Computed properties of RuFeP2 (P21/m)

The starting structure is a calculated one from the Open Quantum Materials Database.

PBEsol: plane-wave DFT (VASP), gave the structure
PET-OMat-S: machine-learned potential, relaxed for itself
r2SCAN: meta-GGA DFT (VASP), at the PBEsol geometry
r2SCAN-L: meta-GGA DFT (VASP), at the PBEsol geometry

Computing times, on virtual CPUs of a shared Intel Xeon server
Method | k-points | One run
PBEsol (VASP) | 7×12×6 | not given
r2SCAN (VASP) | 7×12×6 | not given
r2SCAN-L (VASP) | 7×12×6 | not given
PET-OMat-S | n/a | under 1 s on 1 CPU
PBEsol+DMFT (w2dynamics) | 12×6×6 | 16 min on 8 CPUs
One run is the wall time to compute the 8-atom cell from scratch, at fixed geometry with those k-points, plus any analysis of its bands, orbitals and charges, which differs between methods. DMFT's k-points and times are for primitive cells, which can have fewer atoms, and one run covers its bands and all the iterations of its loop.

The formation energy's elemental references include orthorhombic P. r2SCAN-L is an orbital-free form of r2SCAN, which takes the density's Laplacian in place of the kinetic energy density. The density of states is a broadened average over interpolated bands, and can be 20% or more from the value at the Fermi level itself. The spins were started parallel, and another order may lie lower.

{"space_group": "P21/m (No. 11)", "abc_angstrom": [5.313, 3.049, 5.954], "angles": [90, 91.11, 90], "sites": [["P", "2e", 0.7098, 0.25, 0.0624], ["P", "2e", 0.1734, 0.25, 0.4324], ["Fe", "2e", 0.0006, 0.25, 0.7975], ["Ru", "2e", 0.4986, 0.25, 0.7053]]}

Property | Method and value
Formation energy (eV/atom) | PBEsol gives −0.685, PET-OMat-S gives −0.575
Spin moment per atom (μB) | PBEsol gives 0.06, r2SCAN gives 0.11, r2SCAN-L gives 0.09
Volume per atom (Å³) | PBEsol gives 12.05, PET-OMat-S gives 12.49
Bulk modulus (GPa) | PET-OMat-S gives 201
Density of states at E_F (states/eV per atom) | PBEsol gives 0.45, r2SCAN gives 0.31, r2SCAN-L gives 0.36

It has no band gap in PBEsol, and the states at the Fermi level are mainly Fe d and Ru d. Dynamical mean-field theory (PBEsol+DMFT in w2dynamics; U = 6.6 eV and J = 0.82 eV on Fe d; U = 4.7 eV and J = 0.62 eV on Ru d; a static U of 2 eV on P p) describes the paramagnet at 600 K. Such results depend on U and J, and some true Mott insulators stay metals. The paramagnet is a Fermi liquid. It has a mass enhancement of 1.4 and no large unscreened d moment.

At 0 K, PET-OMat-S finds no imaginary vibration in a supercell of 32 atoms.